Relaxed structures: BaPtSi3

Biaxial strain was applied to BaPtSi3 in the (001) plane. Positive strain is tensile. Indices refer to the conventional cell of the ordered crystal (I4mm). The atoms and the rest of the lattice relaxed, so that the only stress is the imposed one.

BaPtSi3 (I4mm), relaxed in WC (Quantum ESPRESSO):
{"group": "I4mm", "cell": {"a": 4.407, "c": 10.009}, "sites": [["Ba", "2a", 0, 0, 0.3994], ["Pt", "2a", 0, 0, 0.7514], ["Si", "2a", 0, 0, 0.0039], ["Si", "4b", 0, 0.5, 0.1432]]}

BaPtSi3 (I4mm), relaxed in rMS-RPBEl (VASP):
{"group": "I4mm", "cell": {"a": 4.407, "c": 10.063}, "sites": [["Ba", "2a", 0, 0, 0.3996], ["Pt", "2a", 0, 0, 0.7508], ["Si", "2a", 0, 0, 0.0051], ["Si", "4b", 0, 0.5, 0.1429]]}

BaPtSi3 (I4mm), relaxed in revTPSS (VASP):
{"group": "I4mm", "cell": {"a": 4.389, "c": 9.972}, "sites": [["Ba", "2a", 0, 0, 0.399], ["Pt", "2a", 0, 0, 0.7514], ["Si", "2a", 0, 0, 0.0052], ["Si", "4b", 0, 0.5, 0.1428]]}

BaPtSi3 (I4mm), relaxed in HSE06 (our DFT code):
{"group": "I4mm", "cell": {"a": 4.399, "c": 10.052}, "sites": [["Ba", "2a", 0, 0, 0.4003], ["Pt", "2a", 0, 0, 0.7508], ["Si", "2a", 0, 0, 0.0039], ["Si", "4b", 0, 0.5, 0.1431]]}

BaPtSi3 (I4mm), -1.5% biaxial strain in the (001) plane, relaxed in r2SCAN (our DFT code):
{"group": "I4mm", "cell": {"a": 4.356, "c": 10.196}, "sites": [["Ba", "2a", 0, 0, 0.3996], ["Pt", "2a", 0, 0, 0.7508], ["Si", "2a", 0, 0, 0.0054], ["Si", "4b", 0, 0.5, 0.1427]]}

BaPtSi3 (I4mm), -1.5% biaxial strain in the (001) plane, relaxed in PBEsol (our DFT code):
{"group": "I4mm", "cell": {"a": 4.318, "c": 10.086}, "sites": [["Ba", "2a", 0, 0, 0.4007], ["Pt", "2a", 0, 0, 0.7528], ["Si", "2a", 0, 0, 0.003], ["Si", "4b", 0, 0.5, 0.1424]]}

BaPtSi3 (I4mm), -1.5% biaxial strain in the (001) plane, relaxed in WC (Quantum ESPRESSO):
{"group": "I4mm", "cell": {"a": 4.34, "c": 10.124}, "sites": [["Ba", "2a", 0, 0, 0.4002], ["Pt", "2a", 0, 0, 0.7526], ["Si", "2a", 0, 0, 0.0033], ["Si", "4b", 0, 0.5, 0.1426]]}

BaPtSi3 (I4mm), -1.5% biaxial strain in the (001) plane, relaxed in rMS-RPBEl (VASP):
{"group": "I4mm", "cell": {"a": 4.341, "c": 10.169}, "sites": [["Ba", "2a", 0, 0, 0.4001], ["Pt", "2a", 0, 0, 0.752], ["Si", "2a", 0, 0, 0.0048], ["Si", "4b", 0, 0.5, 0.1422]]}

BaPtSi3 (I4mm), -1.5% biaxial strain in the (001) plane, relaxed in revTPSS (VASP):
{"group": "I4mm", "cell": {"a": 4.323, "c": 10.083}, "sites": [["Ba", "2a", 0, 0, 0.3997], ["Pt", "2a", 0, 0, 0.7526], ["Si", "2a", 0, 0, 0.0047], ["Si", "4b", 0, 0.5, 0.1421]]}

BaPtSi3 (I4mm), -3% biaxial strain in the (001) plane, relaxed in r2SCAN (our DFT code):
{"group": "I4mm", "cell": {"a": 4.289, "c": 10.316}, "sites": [["Ba", "2a", 0, 0, 0.3998], ["Pt", "2a", 0, 0, 0.7517], ["Si", "2a", 0, 0, 0.0057], ["Si", "4b", 0, 0.5, 0.142]]}

BaPtSi3 (I4mm), -3% biaxial strain in the (001) plane, relaxed in PBEsol (our DFT code):
{"group": "I4mm", "cell": {"a": 4.252, "c": 10.204}, "sites": [["Ba", "2a", 0, 0, 0.4012], ["Pt", "2a", 0, 0, 0.7541], ["Si", "2a", 0, 0, 0.0027], ["Si", "4b", 0, 0.5, 0.1416]]}

BaPtSi3 (I4mm), -3% biaxial strain in the (001) plane, relaxed in WC (Quantum ESPRESSO):
{"group": "I4mm", "cell": {"a": 4.274, "c": 10.243}, "sites": [["Ba", "2a", 0, 0, 0.4007], ["Pt", "2a", 0, 0, 0.7538], ["Si", "2a", 0, 0, 0.003], ["Si", "4b", 0, 0.5, 0.1419]]}

BaPtSi3 (I4mm), -3% biaxial strain in the (001) plane, relaxed in rMS-RPBEl (VASP):
{"group": "I4mm", "cell": {"a": 4.274, "c": 10.285}, "sites": [["Ba", "2a", 0, 0, 0.4006], ["Pt", "2a", 0, 0, 0.7531], ["Si", "2a", 0, 0, 0.0045], ["Si", "4b", 0, 0.5, 0.1415]]}

BaPtSi3 (I4mm), -3% biaxial strain in the (001) plane, relaxed in revTPSS (VASP):
{"group": "I4mm", "cell": {"a": 4.257, "c": 10.199}, "sites": [["Ba", "2a", 0, 0, 0.4002], ["Pt", "2a", 0, 0, 0.7538], ["Si", "2a", 0, 0, 0.0043], ["Si", "4b", 0, 0.5, 0.1414]]}

BaPtSi3 (I4mm), -4.5% biaxial strain in the (001) plane, relaxed in r2SCAN (our DFT code):
{"group": "I4mm", "cell": {"a": 4.223, "c": 10.459}, "sites": [["Ba", "2a", 0, 0, 0.4001], ["Pt", "2a", 0, 0, 0.7527], ["Si", "2a", 0, 0, 0.0059], ["Si", "4b", 0, 0.5, 0.1412]]}

BaPtSi3 (I4mm), -4.5% biaxial strain in the (001) plane, relaxed in PBEsol (our DFT code):
{"group": "I4mm", "cell": {"a": 4.186, "c": 10.337}, "sites": [["Ba", "2a", 0, 0, 0.4018], ["Pt", "2a", 0, 0, 0.7554], ["Si", "2a", 0, 0, 0.0023], ["Si", "4b", 0, 0.5, 0.1409]]}

BaPtSi3 (I4mm), -4.5% biaxial strain in the (001) plane, relaxed in WC (Quantum ESPRESSO):
{"group": "I4mm", "cell": {"a": 4.208, "c": 10.377}, "sites": [["Ba", "2a", 0, 0, 0.4011], ["Pt", "2a", 0, 0, 0.755], ["Si", "2a", 0, 0, 0.0028], ["Si", "4b", 0, 0.5, 0.1411]]}

BaPtSi3 (I4mm), -4.5% biaxial strain in the (001) plane, relaxed in rMS-RPBEl (VASP):
{"group": "I4mm", "cell": {"a": 4.208, "c": 10.418}, "sites": [["Ba", "2a", 0, 0, 0.4012], ["Pt", "2a", 0, 0, 0.7543], ["Si", "2a", 0, 0, 0.0042], ["Si", "4b", 0, 0.5, 0.1408]]}

BaPtSi3 (I4mm), -4.5% biaxial strain in the (001) plane, relaxed in revTPSS (VASP):
{"group": "I4mm", "cell": {"a": 4.191, "c": 10.335}, "sites": [["Ba", "2a", 0, 0, 0.4009], ["Pt", "2a", 0, 0, 0.7551], ["Si", "2a", 0, 0, 0.0038], ["Si", "4b", 0, 0.5, 0.1407]]}

BaPtSi3 (I4mm), -4.5% biaxial strain in the (001) plane, relaxed in HSE06 (our DFT code):
{"group": "I4mm", "cell": {"a": 4.2, "c": 10.386}, "sites": [["Ba", "2a", 0, 0, 0.4017], ["Pt", "2a", 0, 0, 0.7542], ["Si", "2a", 0, 0, 0.003], ["Si", "4b", 0, 0.5, 0.1411]]}

BaPtSi3 (I4mm), -4.5% biaxial strain in the (001) plane, other dimensions held, relaxed in r2SCAN (our DFT code):
{"group": "I4mm", "cell": {"a": 4.223, "c": 10.086}, "sites": [["Ba", "2a", 0, 0, 0.3997], ["Pt", "2a", 0, 0, 0.7544], ["Si", "2a", 0, 0, 0.0048], ["Si", "4b", 0, 0.5, 0.1411]]}

BaPtSi3 (I4mm), -4.5% biaxial strain in the (001) plane, other dimensions held, relaxed in PBEsol (our DFT code):
{"group": "I4mm", "cell": {"a": 4.186, "c": 9.977}, "sites": [["Ba", "2a", 0, 0, 0.4007], ["Pt", "2a", 0, 0, 0.756], ["Si", "2a", 0, 0, 0.0029], ["Si", "4b", 0, 0.5, 0.1407]]}

BaPtSi3 (I4mm), -4.5% biaxial strain in the (001) plane, other dimensions held, relaxed in WC (Quantum ESPRESSO):
{"group": "I4mm", "cell": {"a": 4.208, "c": 10.008}, "sites": [["Ba", "2a", 0, 0, 0.4003], ["Pt", "2a", 0, 0, 0.7558], ["Si", "2a", 0, 0, 0.0032], ["Si", "4b", 0, 0.5, 0.141]]}

BaPtSi3 (I4mm), -4.5% biaxial strain in the (001) plane, other dimensions held, relaxed in rMS-RPBEl (VASP):
{"group": "I4mm", "cell": {"a": 4.208, "c": 10.064}, "sites": [["Ba", "2a", 0, 0, 0.4005], ["Pt", "2a", 0, 0, 0.7554], ["Si", "2a", 0, 0, 0.0039], ["Si", "4b", 0, 0.5, 0.1407]]}

BaPtSi3 (I4mm), -4.5% biaxial strain in the (001) plane, other dimensions held, relaxed in revTPSS (VASP):
{"group": "I4mm", "cell": {"a": 4.191, "c": 9.972}, "sites": [["Ba", "2a", 0, 0, 0.3999], ["Pt", "2a", 0, 0, 0.756], ["Si", "2a", 0, 0, 0.0043], ["Si", "4b", 0, 0.5, 0.1405]]}
